Crystal record: SrPtZnAl2 (I4mm)

The starting structure is a calculated one from the Open Quantum Materials Database.

Structure relaxed by r2SCAN in our DFT code. Relaxed separately: the hybrid HSE06 (our DFT code).

Computing times, on virtual CPUs of a shared AMD EPYC server
Method | k-points | One run
r2SCAN (our DFT code) | 9×9×9 | 60 s on 1 CPU
r2SCAN+D3(BJ)-ATM (our DFT code) | 9×9×9 | 48 s on 1 CPU
r2SCAN-L (VASP) | 9×9×9 | not given
HSE06 (our DFT code) | 7×7×7 | 1.8 min on 4 CPUs
HSEsol+SOC (our DFT code) | 7×7×7 | 76 s on 16 CPUs
One run is the wall time to compute the 5-atom cell from scratch, at fixed geometry with those k-points, plus any analysis of its bands, orbitals and charges, which differs between methods.

The plasma energy is the unscreened one, from the bands' slopes on the Fermi surface, which was sampled on a fine grid of its own, and not on the k-mesh. It is not the plasmon's energy, which is shifted by transitions between bands. Among metals that have been measured, Drude fits to optical data mostly come within 10% of such values for simple and noble metals. They are up to about 40% lower for transition metals and their compounds, and lower still for strongly correlated ones. The mean over directions is a root mean square. Spin-orbit coupling can matter with Pt: in tests on metals with 5d elements, it lowered the plasma energy by 5% typically and 17% at most. The resistivity is only the part that phonons cause in a perfect, ordered crystal, by the Boltzmann equation with harmonic phonons and no thermal expansion. In tests, half of 74 compounds measured 1.1 to 2 times r2SCAN's value, or 1.2 to 2.1 times PBEsol's, in part from their defects. A quarter measured more, carbides often several times as much, and a few about a third less than was computed. Spin-orbit coupling is left out, and can matter with Pt: in tests with Ta, W, Re, Ir and Pt, leaving it out put the resistivity 4 to 36% low. The mean over directions is the inverse of the mean conductivity, and is near a polycrystal's value. HSE06 tends to make a metal's bands too wide and its moments too large, so a GGA is often nearer to measurement.

Tetragonal, I4mm (No. 107), with a = 4.281 Å, c = 11.062 Å
Al 4b (0, 1/2, 0.2478)
Zn 2a (0, 0, 0.3930)
Sr 2a (0, 0, 0.0000)
Pt 2a (0, 0, 0.6297)

Method | Formation energy (eV/atom) | Volume per atom (Å³) | Resistivity from phonons at 300 K (mean over directions), in μΩ cm | Drude plasma energy (mean over directions), in eV
r2SCAN | −0.693 | 20.27 | 19.5 | 5.55
HSE06 | −0.674 | 20.64 | n/a | n/a

It has no band gap in r2SCAN. It has none in HSE06 or HSEsol+SOC either.

At 0 K, r2SCAN finds no imaginary vibration in a supercell of 135 atoms.